Crystal record: KNa3Te2 (P-4m2)

This crystal was derived from K2Te (Fm-3m) by replacing 75% of the K by Na in an ordered pattern.

How was it computed?
Quantum ESPRESSO relaxed the cell in PBE, with GBRV 1.5 ultrasoft PBE pseudopotentials, cutoffs of 45 Ry for the orbitals and 360 Ry for the density, and Gaussian smearing of 0.02 eV. That geometry also served for the hybrid HSEsol (VASP). A copy was also relaxed with SCAN (VASP) and LDA (GPAW).

Computing times, on virtual CPUs of a shared server
Method | k-points | One run
PBE (Quantum ESPRESSO) | 5×5×3 | 3.4 min on 1 CPU
LDA (GPAW) | 5×5×3 | not given
SCAN (VASP) | 5×5×3 | not given
HSEsol (VASP) | 3×3×2 | not given
One run is the wall time to compute the 6-atom cell from scratch, at fixed geometry with those k-points, plus any analysis of its bands, orbitals and charges, which differs between methods.

Spin-orbit coupling is left out of the properties listed below, though the crystal holds Te.

What does the calculation predict?
Property | PBE | HSEsol | SCAN | LDA
Band gap (eV) | 1.98 | 2.65 | 2.54 | 2.02
Formation energy (eV/atom) | −0.929 | n/a | −1.070 | −0.922
Volume per atom (Å³) | 36.27 | n/a | 34.99 | 33.00
Mean static permittivity | 8.5 | n/a | n/a | n/a
Bulk modulus (GPa) | 17 | n/a | n/a | n/a
Harmonic-mean electron mass (m_e) | 0.236 | n/a | 0.254 | 0.220

In PBE the gap is direct in this ordered cell; the valence edge is mainly Te p; the conduction edge is mainly Na s and Te s.

What is known of its stability?
At 0 K, PBE finds no imaginary vibration at the zone centre. Its PBE energy of mixing from K2Te and Na2Te in the Fm-3m structure is +29 meV/atom.

Where are the atoms?
data_KNa3Te2
_symmetry_space_group_name_H-M 'P-4m2'
_symmetry_Int_Tables_number 115
_cell_length_a 5.359
_cell_length_b 5.359
_cell_length_c 7.577
_cell_angle_alpha 90
_cell_angle_beta 90
_cell_angle_gamma 90
loop_
_atom_site_label
_atom_site_fract_x
_atom_site_fract_y
_atom_site_fract_z
Na1 0.5 0.5 0.5
Na2 0 0 0
Na3 0.5 0.5 0
K1 0 0 0.5
Te1 0 0.5 0.2323